Relaxed structures: Al3B3N5P

In Al3B3N5P, every P atom was replaced by As or Sb. Each began in the structure of Al3B3N5P, and the atoms and the lattice relaxed within its symmetry.

Al3B3N5P (Cm), unstable to distortion according to a learned potential, relaxed in r2SCAN+D3(BJ) (VASP):
{"group": "Cm", "cell": {"a": 14.135, "b": 2.884, "c": 8.289, "beta": 120.37}, "sites": [["Al", "2a", 0.0738, 0, 0.917], ["Al", "2a", 0.2606, 0.5, 0.2638], ["Al", "2a", 0.2676, 0, 0.7271], ["B", "2a", 0.0933, 0.5, 0.4319], ["B", "2a", 0.4009, 0.5, 0.055], ["B", "2a", 0.4172, 0, 0.5991], ["N", "2a", 0.0095, 0.5, 0.7821], ["N", "2a", 0.1375, 0, 0.5072], ["N", "2a", 0.1944, 0, 0.1371], ["N", "2a", 0.3169, 0.5, 0.8656], ["N", "2a", 0.3673, 0.5, 0.5111], ["P", "2a", 0.4611, 0, 0.2029]]}

Al3B3N5P (Cm), unstable to distortion according to a learned potential, relaxed in rev-vdW-DF2 (VASP):
{"group": "Cm", "cell": {"a": 13.995, "b": 2.899, "c": 8.241, "beta": 119.47}, "sites": [["Al", "2a", 0.2301, 0.5, 0.2737], ["Al", "2a", 0.2393, 0, 0.7376], ["Al", "2a", 0.4273, 0.5, 0.0838], ["B", "2a", 0.0835, 0.5, 0.4021], ["B", "2a", 0.0986, 0, 0.9437], ["B", "2a", 0.4062, 0, 0.5668], ["N", "2a", 0.1333, 0, 0.4889], ["N", "2a", 0.1822, 0, 0.1327], ["N", "2a", 0.3064, 0.5, 0.864], ["N", "2a", 0.3622, 0.5, 0.4923], ["N", "2a", 0.4916, 0, 0.2196], ["P", "2a", 0.0393, 0.5, 0.7948]]}

Al3B3N5P (Cm), unstable to distortion according to a learned potential, relaxed in LDA (CP2K):
{"group": "Cm", "cell": {"a": 13.658, "b": 2.864, "c": 8.149, "beta": 119.19}, "sites": [["Al", "2a", 0.0717, 0, 0.9156], ["Al", "2a", 0.2599, 0.5, 0.2605], ["Al", "2a", 0.272, 0, 0.7275], ["B", "2a", 0.0953, 0.5, 0.4354], ["B", "2a", 0.4017, 0.5, 0.0579], ["B", "2a", 0.4155, 0, 0.595], ["N", "2a", 0.0067, 0.5, 0.7804], ["N", "2a", 0.1393, 0, 0.509], ["N", "2a", 0.1926, 0, 0.1352], ["N", "2a", 0.3178, 0.5, 0.868], ["N", "2a", 0.3662, 0.5, 0.5087], ["P", "2a", 0.4614, 0, 0.2068]]}

Al3B3N5As (Cm), unstable to distortion according to a learned potential, relaxed in r2SCAN+D3(BJ) (VASP):
{"group": "Cm", "cell": {"a": 15.025, "b": 2.869, "c": 8.099, "beta": 121.54}, "sites": [["Al", "2a", 0.2118, 0.5, 0.286], ["Al", "2a", 0.249, 0, 0.7466], ["Al", "2a", 0.4256, 0.5, 0.1123], ["As", "2a", 0.0516, 0.5, 0.7441], ["B", "2a", 0.094, 0.5, 0.4103], ["B", "2a", 0.0983, 0, 0.9347], ["B", "2a", 0.3962, 0, 0.5437], ["N", "2a", 0.152, 0, 0.4835], ["N", "2a", 0.1656, 0, 0.1312], ["N", "2a", 0.3128, 0.5, 0.8803], ["N", "2a", 0.3508, 0.5, 0.4809], ["N", "2a", 0.4923, 0, 0.2462]]}

Al3B3N5As (Cm), unstable to distortion according to a learned potential, relaxed in rev-vdW-DF2 (VASP):
{"group": "Cm", "cell": {"a": 14.962, "b": 2.889, "c": 8.127, "beta": 121.04}, "sites": [["Al", "2a", 0.0713, 0, 0.8841], ["Al", "2a", 0.2463, 0.5, 0.2514], ["Al", "2a", 0.2907, 0, 0.7187], ["As", "2a", 0.4497, 0, 0.2595], ["B", "2a", 0.106, 0.5, 0.461], ["B", "2a", 0.4046, 0, 0.5828], ["B", "2a", 0.4054, 0.5, 0.0687], ["N", "2a", 0.0056, 0.5, 0.7491], ["N", "2a", 0.151, 0, 0.5242], ["N", "2a", 0.1836, 0, 0.1167], ["N", "2a", 0.3384, 0.5, 0.8728], ["N", "2a", 0.3474, 0.5, 0.5112]]}

Al3B3N5As (Cm), unstable to distortion according to a learned potential, relaxed in LDA (CP2K):
{"group": "Cm", "cell": {"a": 14.743, "b": 2.849, "c": 7.998, "beta": 120.92}, "sites": [["Al", "2a", 0.073, 0, 0.8857], ["Al", "2a", 0.2495, 0.5, 0.2511], ["Al", "2a", 0.2903, 0, 0.7155], ["As", "2a", 0.4478, 0, 0.2602], ["B", "2a", 0.1047, 0.5, 0.46], ["B", "2a", 0.4032, 0.5, 0.0693], ["B", "2a", 0.4051, 0, 0.5835], ["N", "2a", 0.007, 0.5, 0.7508], ["N", "2a", 0.1498, 0, 0.5215], ["N", "2a", 0.1856, 0, 0.1175], ["N", "2a", 0.3367, 0.5, 0.8713], ["N", "2a", 0.3473, 0.5, 0.5138]]}

Al3B3N5Sb (Cm), unstable to distortion according to a learned potential, relaxed in r2SCAN+D3(BJ) (VASP):
{"group": "Cm", "cell": {"a": 14.992, "b": 2.854, "c": 10.615, "beta": 129.56}, "sites": [["Al", "2a", 0.0176, 0, 0.1467], ["Al", "2a", 0.2465, 0.5, 0.276], ["Al", "2a", 0.3338, 0, 0.9048], ["B", "2a", 0.1262, 0.5, 0.7575], ["B", "2a", 0.3782, 0, 0.2087], ["B", "2a", 0.4369, 0.5, 0.7953], ["N", "2a", 0.1635, 0, 0.2364], ["N", "2a", 0.1768, 0, 0.7901], ["N", "2a", 0.3489, 0.5, 0.2347], ["N", "2a", 0.4031, 0.5, 0.8899], ["N", "2a", 0.4367, 0, 0.1381], ["Sb", "2a", 0.4318, 0, 0.6216]]}

Al3B3N5Sb (Cm), unstable to distortion according to a learned potential, relaxed in rev-vdW-DF2 (VASP):
{"group": "Cm", "cell": {"a": 15.141, "b": 2.866, "c": 10.607, "beta": 129.13}, "sites": [["Al", "2a", 0.0156, 0, 0.1482], ["Al", "2a", 0.2404, 0.5, 0.2693], ["Al", "2a", 0.3348, 0, 0.9032], ["B", "2a", 0.129, 0.5, 0.7554], ["B", "2a", 0.3739, 0, 0.2056], ["B", "2a", 0.4454, 0.5, 0.8035], ["N", "2a", 0.161, 0, 0.2395], ["N", "2a", 0.1785, 0, 0.7867], ["N", "2a", 0.3436, 0.5, 0.2303], ["N", "2a", 0.4068, 0.5, 0.8933], ["N", "2a", 0.4343, 0, 0.1382], ["Sb", "2a", 0.4366, 0, 0.6267]]}

Al3B3N5Sb (Cm), unstable to distortion according to a learned potential, relaxed in LDA (CP2K):
{"group": "Cm", "cell": {"a": 14.891, "b": 2.831, "c": 10.563, "beta": 129.15}, "sites": [["Al", "2a", 0.1655, 0.5, 0.0956], ["Al", "2a", 0.2563, 0, 0.7268], ["Al", "2a", 0.4838, 0.5, 0.854], ["B", "2a", 0.0618, 0, 0.2057], ["B", "2a", 0.124, 0.5, 0.7925], ["B", "2a", 0.3715, 0, 0.2421], ["N", "2a", 0.0654, 0.5, 0.8637], ["N", "2a", 0.094, 0, 0.1077], ["N", "2a", 0.1529, 0, 0.766], ["N", "2a", 0.3223, 0.5, 0.2109], ["N", "2a", 0.3374, 0.5, 0.761], ["Sb", "2a", 0.0652, 0.5, 0.3741]]}
